MgSn2HgTe4 (P2/m)

The starting structure is a calculated one from the Alexandria database (agm004858311).

Method
VASP relaxed the cell in r2SCAN, with PBE PAW potentials (Mg, Sn_d, Te, Hg), a 450 eV cutoff, Gaussian smearing of 0.1 eV. A copy was also relaxed with PBEsol (VASP) and the machine-learned potential PET-MAD-S 1.6.

Computing times, on virtual CPUs of a shared AMD EPYC server
Method | k-points | One run
r2SCAN (VASP) | 5×8×5 | not given
r2SCAN (GPAW) | 5×8×5 | 5 min on 8 CPUs
PBEsol (VASP) | 5×8×5 | not given
OFR2 (VASP) | 5×8×5 | not given
LAK (VASP) | 5×8×5 | not given
HSE06 (VASP) | 3×5×3 | not given
PET-MAD-S 1.6 | n/a | under 1 s on 1 CPU
One run is the wall time to compute the 8-atom cell from scratch, at fixed geometry with those k-points, plus any analysis of its bands, orbitals and charges, which differs between methods.

The density of states is a broadened average over interpolated bands, and can be 20% or more from the value at the Fermi level itself.

Properties
Method | Formation energy (eV/atom) | Volume per atom (Å³) | Bulk modulus (GPa) | Density of states at E_F (states/eV per atom)
r2SCAN | −0.370 | 29.88 | n/a | 0.29
PBEsol | −0.348 | 28.81 | n/a | 0.30
PET-MAD-S 1.6 | −0.395 | 29.98 | 43 | n/a

It has no band gap in r2SCAN.

Stability
At 0 K, PET-MAD-S 1.6 finds no imaginary vibration in a supercell of 16 atoms.

Structure
data_MgSn2HgTe4
_symmetry_space_group_name_H-M 'P2/m'
_symmetry_Int_Tables_number 10
_cell_length_a 7.608
_cell_length_b 4.358
_cell_length_c 7.71
_cell_angle_alpha 90
_cell_angle_beta 110.77
_cell_angle_gamma 90
loop_
_atom_site_label
_atom_site_fract_x
_atom_site_fract_y
_atom_site_fract_z
Mg1 0 0 0
Sn1 0.5 0.5 0
Sn2 0.5 0 0.5
Te1 0.2399 0 0.7535
Te2 0.2394 0.5 0.2314
Hg1 0 0.5 0.5